Relaxed structures: Li3Sb

The amount of Mg in Li3Sb was varied, by putting it in place of one Li atom (9-fold site) in cells of 72, 32 and 8 atoms. In each cell the atoms and the lattice relaxed.

Mg substituting for Li (9-fold site) in Li3Sb (P63/mmc), 1.85% Mg, spin-polarized, relaxed in LDA:
{"group": "R3m", "cell": {"a": 13.7, "c": 24.323}, "sites": [["Li", "3a", 0, 0, 0.0873], ["Li", "3a", 0, 0, 0.2623], ["Li", "3a", 0, 0, 0.426], ["Li", "3a", 0, 0, 0.592], ["Li", "3a", 0, 0, 0.7598], ["Li", "9b", 0.1045, 0.5523, 0.4703], ["Li", "9b", 0.1045, 0.5523, 0.1371], ["Li", "9b", 0.1051, 0.5525, 0.8035], ["Li", "9b", 0.1061, 0.2122, 0.6959], ["Li", "9b", 0.1077, 0.2155, 0.3626], ["Li", "9b", 0.1081, 0.2162, 0.0293], ["Li", "9b", 0.2063, 0.1032, 0.1948], ["Li", "9b", 0.2126, 0.1063, 0.8627], ["Li", "9b", 0.2135, 0.4271, 0.6386], ["Li", "9b", 0.215, 0.1075, 0.5288], ["Li", "9b", 0.2188, 0.4377, 0.3039], ["Li", "9b", 0.2191, 0.4383, 0.9708], ["Li", "18c", 0.0001, 0.3334, 0.4118], ["Li", "18c", 0.001, 0.3336, 0.2435], ["Mg", "3a", 0, 0, 0.9495], ["Sb", "9b", 0.1102, 0.5551, 0.5831], ["Sb", "9b", 0.1105, 0.2211, 0.5829], ["Sb", "9b", 0.1107, 0.2214, 0.2498], ["Sb", "9b", 0.2216, 0.1108, 0.4165], ["Sb", "9b", 0.2217, 0.1108, 0.7501], ["Sb", "9b", 0.2222, 0.4444, 0.7497]]}

Mg substituting for Li (9-fold site) in Li3Sb (P63/mmc), 4.17% Mg, relaxed in LDA:
{"group": "P-6m2", "cell": {"a": 9.162, "c": 8.135}, "sites": [["Li", "1b", 0, 0, 0.5], ["Li", "2h", "1/3", "2/3", 0.1703], ["Li", "2i", "2/3", "1/3", 0.3386], ["Li", "3j", 0.5015, 0.0031, 0], ["Li", "3k", 0.0002, 0.5001, 0.5], ["Li", "6n", 0.1653, 0.3306, 0.3385], ["Li", "6n", 0.3427, 0.1713, 0.1677], ["Mg", "1a", 0, 0, 0], ["Sb", "1d", "1/3", "2/3", 0.5], ["Sb", "1e", "2/3", "1/3", 0], ["Sb", "3j", 0.1704, 0.3407, 0], ["Sb", "3k", 0.3337, 0.1669, 0.5]]}

Mg substituting for Li (9-fold site) in Li3Sb (P63/mmc), 16.7% Mg, relaxed in LDA:
8
Lattice="4.712 0 0 -2.356 4.0807 0 0 0 8.2001" pbc="T T T"
Li 2.356 1.36 0.609
Mg 0 0 2.05
Sb 0 2.72 2.05
Li 2.356 1.36 3.491
Li 0 2.72 4.832
Li 0 0 6.15
Sb 2.356 1.36 6.15
Li 0 2.72 7.468
